Relaxed structures: In2AlAs3

In In2AlAs3, every In atom was replaced by Ga or Sb. Each began in the structure of In2AlAs3, and the atoms and the lattice relaxed within its symmetry.

In2AlAs3 (P-3m1), relaxed in r2SCAN (our DFT code):
{"group": "P-3m1", "cell": {"a": 3.922, "c": 9.618}, "sites": [["Al", "1b", 0, 0, 0.5], ["As", "1a", 0, 0, 0], ["As", "2d", "1/3", "2/3", 0.6456], ["In", "2d", "1/3", "2/3", 0.1734]]}

In2AlAs3 (P-3m1), relaxed in PBEsol (our DFT code):
{"group": "P-3m1", "cell": {"a": 3.906, "c": 9.559}, "sites": [["Al", "1b", 0, 0, 0.5], ["As", "1a", 0, 0, 0], ["As", "2d", "1/3", "2/3", 0.6449], ["In", "2d", "1/3", "2/3", 0.174]]}

In2AlAs3 (P-3m1), relaxed in WC (GPAW):
{"group": "P-3m1", "cell": {"a": 3.909, "c": 9.574}, "sites": [["Al", "1b", 0, 0, 0.5], ["As", "1a", 0, 0, 0], ["As", "2d", "1/3", "2/3", 0.6454], ["In", "2d", "1/3", "2/3", 0.1737]]}

In2AlAs3 (P-3m1), relaxed in rSCAN (GPAW):
{"group": "P-3m1", "cell": {"a": 3.923, "c": 9.615}, "sites": [["Al", "1b", 0, 0, 0.5], ["As", "1a", 0, 0, 0], ["As", "2d", "1/3", "2/3", 0.6454], ["In", "2d", "1/3", "2/3", 0.1733]]}

In2AlAs3 (P-3m1), relaxed in MS1 (VASP):
{"group": "P-3m1", "cell": {"a": 3.926, "c": 9.584}, "sites": [["Al", "1b", 0, 0, 0.5], ["As", "1a", 0, 0, 0], ["As", "2d", "1/3", "2/3", 0.6432], ["In", "2d", "1/3", "2/3", 0.1735]]}

In2AlAs3 (P-3m1), relaxed in LDA (SIESTA):
{"group": "P-3m1", "cell": {"a": 3.887, "c": 9.518}, "sites": [["Al", "1b", 0, 0, 0.5], ["As", "1a", 0, 0, 0], ["As", "2d", "1/3", "2/3", 0.6456], ["In", "2d", "1/3", "2/3", 0.1738]]}

Ga2AlAs3 (P-3m1), unstable to distortion according to a learned potential, relaxed in PBEsol (our DFT code):
{"group": "P-3m1", "cell": {"a": 3.736, "c": 9.184}, "sites": [["Al", "1b", 0, 0, 0.5], ["As", "1a", 0, 0, 0], ["As", "2d", "1/3", "2/3", 0.6627], ["Ga", "2d", "1/3", "2/3", 0.1668]]}

Ga2AlAs3 (P-3m1), unstable to distortion according to a learned potential, relaxed in WC (GPAW):
{"group": "P-3m1", "cell": {"a": 3.749, "c": 9.222}, "sites": [["Al", "1b", 0, 0, 0.5], ["As", "1a", 0, 0, 0], ["As", "2d", "1/3", "2/3", 0.6619], ["Ga", "2d", "1/3", "2/3", 0.1667]]}

Ga2AlAs3 (P-3m1), unstable to distortion according to a learned potential, relaxed in rSCAN (GPAW):
{"group": "P-3m1", "cell": {"a": 3.756, "c": 9.2}, "sites": [["Al", "1b", 0, 0, 0.5], ["As", "1a", 0, 0, 0], ["As", "2d", "1/3", "2/3", 0.6616], ["Ga", "2d", "1/3", "2/3", 0.1665]]}

Ga2AlAs3 (P-3m1), unstable to distortion according to a learned potential, relaxed in MS1 (VASP):
{"group": "P-3m1", "cell": {"a": 3.732, "c": 9.265}, "sites": [["Al", "1b", 0, 0, 0.5], ["As", "1a", 0, 0, 0], ["As", "2d", "1/3", "2/3", 0.6619], ["Ga", "2d", "1/3", "2/3", 0.1638]]}

Ga2AlAs3 (P-3m1), unstable to distortion according to a learned potential, relaxed in LDA (SIESTA):
{"group": "P-3m1", "cell": {"a": 3.726, "c": 9.154}, "sites": [["Al", "1b", 0, 0, 0.5], ["As", "1a", 0, 0, 0], ["As", "2d", "1/3", "2/3", 0.6622], ["Ga", "2d", "1/3", "2/3", 0.1669]]}

Sb2AlAs3 (P-3m1), unstable to distortion according to a learned potential, relaxed in PBEsol (our DFT code):
{"group": "P-3m1", "cell": {"a": 3.975, "c": 9.634}, "sites": [["Al", "1b", 0, 0, 0.5], ["As", "1a", 0, 0, 0], ["As", "2d", "1/3", "2/3", 0.6418], ["Sb", "2d", "1/3", "2/3", 0.1756]]}

Sb2AlAs3 (P-3m1), unstable to distortion according to a learned potential, relaxed in WC (GPAW):
{"group": "P-3m1", "cell": {"a": 3.979, "c": 9.649}, "sites": [["Al", "1b", 0, 0, 0.5], ["As", "1a", 0, 0, 0], ["As", "2d", "1/3", "2/3", 0.6421], ["Sb", "2d", "1/3", "2/3", 0.1754]]}

Sb2AlAs3 (P-3m1), unstable to distortion according to a learned potential, relaxed in rSCAN (GPAW):
{"group": "P-3m1", "cell": {"a": 3.993, "c": 9.736}, "sites": [["Al", "1b", 0, 0, 0.5], ["As", "1a", 0, 0, 0], ["As", "2d", "1/3", "2/3", 0.6418], ["Sb", "2d", "1/3", "2/3", 0.1751]]}

Sb2AlAs3 (P-3m1), unstable to distortion according to a learned potential, relaxed in MS1 (VASP):
{"group": "P-3m1", "cell": {"a": 3.982, "c": 9.689}, "sites": [["Al", "1b", 0, 0, 0.5], ["As", "1a", 0, 0, 0], ["As", "2d", "1/3", "2/3", 0.64], ["Sb", "2d", "1/3", "2/3", 0.1752]]}

Sb2AlAs3 (P-3m1), unstable to distortion according to a learned potential, relaxed in LDA (SIESTA):
{"group": "P-3m1", "cell": {"a": 3.968, "c": 9.637}, "sites": [["Al", "1b", 0, 0, 0.5], ["As", "1a", 0, 0, 0], ["As", "2d", "1/3", "2/3", 0.6407], ["Sb", "2d", "1/3", "2/3", 0.176]]}

Ga2AlAs3 (P-3m1), held on the lattice of In2AlAs3, relaxed in r2SCAN (our DFT code):
{"group": "P-3m1", "cell": {"a": 3.923, "c": 9.616}, "sites": [["Al", "1b", 0, 0, 0.5], ["As", "1a", 0, 0, 0], ["As", "2d", "1/3", "2/3", 0.6583], ["Ga", "2d", "1/3", "2/3", 0.1641]]}

Ga2AlAs3 (P-3m1), held on the lattice of In2AlAs3, relaxed in PBEsol (our DFT code):
{"group": "P-3m1", "cell": {"a": 3.906, "c": 9.558}, "sites": [["Al", "1b", 0, 0, 0.5], ["As", "1a", 0, 0, 0], ["As", "2d", "1/3", "2/3", 0.659], ["Ga", "2d", "1/3", "2/3", 0.1649]]}

Ga2AlAs3 (P-3m1), held on the lattice of In2AlAs3, relaxed in WC (GPAW):
{"group": "P-3m1", "cell": {"a": 3.909, "c": 9.574}, "sites": [["Al", "1b", 0, 0, 0.5], ["As", "1a", 0, 0, 0], ["As", "2d", "1/3", "2/3", 0.6587], ["Ga", "2d", "1/3", "2/3", 0.1647]]}

Ga2AlAs3 (P-3m1), held on the lattice of In2AlAs3, relaxed in rSCAN (GPAW):
{"group": "P-3m1", "cell": {"a": 3.923, "c": 9.614}, "sites": [["Al", "1b", 0, 0, 0.5], ["As", "1a", 0, 0, 0], ["As", "2d", "1/3", "2/3", 0.6577], ["Ga", "2d", "1/3", "2/3", 0.1632]]}

Ga2AlAs3 (P-3m1), held on the lattice of In2AlAs3, relaxed in MS1 (VASP):
{"group": "P-3m1", "cell": {"a": 3.926, "c": 9.585}, "sites": [["Al", "1b", 0, 0, 0.5], ["As", "1a", 0, 0, 0], ["As", "2d", "1/3", "2/3", 0.6548], ["Ga", "2d", "1/3", "2/3", 0.1626]]}

Ga2AlAs3 (P-3m1), held on the lattice of In2AlAs3, relaxed in LDA (SIESTA):
{"group": "P-3m1", "cell": {"a": 3.887, "c": 9.518}, "sites": [["Al", "1b", 0, 0, 0.5], ["As", "1a", 0, 0, 0], ["As", "2d", "1/3", "2/3", 0.6591], ["Ga", "2d", "1/3", "2/3", 0.1652]]}
